Tetragonal Ba2CaRuS6 from first principles

Ba2CaRuS6 was modelled from Ba2CaRuO6 (I4/m) by replacing O by S.

How was it computed?
r2SCAN: meta-GGA DFT (VASP), gave the structure
HSE06: hybrid DFT (VASP), at the r2SCAN geometry
PBEsol: plane-wave DFT (VASP), relaxed for itself

Computing times, on virtual CPUs of a shared Intel Xeon server
Method | k-points | One run
r2SCAN (VASP) | 7×7×7 | not given
r2SCAN (GPAW) | 7×7×7 | 10 min on 8 CPUs
PBEsol (VASP) | 7×7×7 | not given
mBEEF (VASP) | 7×7×7 | not given
HSE06 (VASP) | 6×6×6 | not given
PBEsol+DMFT (w2dynamics) | 6×6×6 | not given
One run is the wall time to compute the 10-atom cell from scratch, at fixed geometry with those k-points, plus any analysis of its bands, orbitals and charges, which differs between methods. HSE06 (VASP) takes its exact exchange from every second k-point along each axis. DMFT's k-points and times are for primitive cells, which can have fewer atoms, and one run covers its bands and all the iterations of its loop.

An atom moved by 0.9 Å as the cell relaxed, so its bonds may not be those that it was built with. The cell's proportions changed by 28% as it relaxed. A machine-learned potential finds that this structure, once disturbed, distorts and gains at least 21 meV per atom. The formation energy's elemental references include the S8 molecule. The density of states is a broadened average over interpolated bands, and can be 20% or more from the value at the Fermi level itself.

Where are the atoms?
{"space_group": "I4/m (No. 87)", "abc_angstrom": [6.4, 6.4, 11.719], "angles": [90, 90, 90], "sites": [["S", "4e", 0, 0, 0.274], ["S", "8h", 0.1366, 0.3983, 0], ["Ca", "2a", 0, 0, 0], ["Ru", "2b", 0, 0, 0.5], ["Ba", "4d", 0, 0.5, 0.25]]}

What is known of its stability?
At 0 K, the machine-learned potential MACE-MPA-0 finds it unstable, with imaginary vibration at the zone centre (down to 106i cm⁻¹).

What does the calculation predict?
Property | Method and value
Band gap (eV) | r2SCAN gives 0.16, HSE06 gives 1.29, PBEsol gives 0.00
Formation energy (eV/atom) | r2SCAN gives −1.405, PBEsol gives −1.236
Volume per atom (Å³) | r2SCAN gives 24.00, PBEsol gives 23.05
Density of states at E_F (states/eV per atom) | PBEsol gives 0.47

Dynamical mean-field theory (PBEsol+DMFT in w2dynamics; U = 4.8 eV and J = 0.62 eV on Ru d; a static U of 3 eV on S p) describes the paramagnet at 600 K. Such results depend on U and J, and some true Mott insulators stay metals. The paramagnet is a semimetal, or has a gap too narrow to survive at this temperature. It has no large unscreened d moment.